Trigonal BiRuFe2O6 from first principles

The starting structure is that of BiFeO3 (R3c), with 1/2 of the Bi replaced by Ru in one ordered arrangement.

The geometry is from PBE (420 eV cutoff) under symmetry constraints. Values from the machine-learned potential SevenNet-l3i5 follow a separate relaxation.

Computing times, on virtual CPUs of a shared Intel Xeon (Granite Rapids) server
Method | k-points | One run
PBE | 7×7×7 | 2 min on 4 CPUs
r2SCAN | 7×7×7 | 6.5 min on 1 CPU
HSE06 | 4×4×4 | 2.7 min on 4 CPUs
SevenNet-l3i5 | n/a | under 1 s on 1 CPU
One run is the wall time to compute the 10-atom cell from scratch, at fixed geometry with those k-points, plus any analysis of its bands, orbitals and charges, which differs between methods.

The density of states is a broadened average over interpolated bands, and can be 20% or more from the value at the Fermi level itself. PBE often misses the gap of magnetic compounds like this one. Bulk BiRuFe2O6 was computed with one antiparallel order, which can lower its symmetry. At its relaxed geometry under PBE, the parallel order ends about 135 meV per magnetic atom higher, and no other order was tried.

Formation energy (eV/atom): PBE gives −1.026
Spin moment per atom (μB): PBE gives 0.10
Volume per atom (Å³): PBE gives 11.84, SevenNet-l3i5 gives 12.29
Bulk modulus (GPa): SevenNet-l3i5 gives 137
Density of states at E_F (states/eV per atom): PBE gives 0.52

It has no band gap in PBE, and the states at the Fermi level are mainly Ru d and Fe d.

At 0 K, SevenNet-l3i5 finds no imaginary vibration in a supercell of 80 atoms.

The crystal is trigonal, R3 (No. 146, hexagonal axes), with a = 5.366 Å, c = 14.248 Å. Its sites are O 9b (0.3561, 0.2711, 0.2226), 9b (0.0089, 0.3531, 0.0462); Fe 3a (0, 0, 0.7694), 3a (0, 0, 0.2876); Ru 3a (0, 0, 0.9803); Bi 3a (0, 0, 0.5025).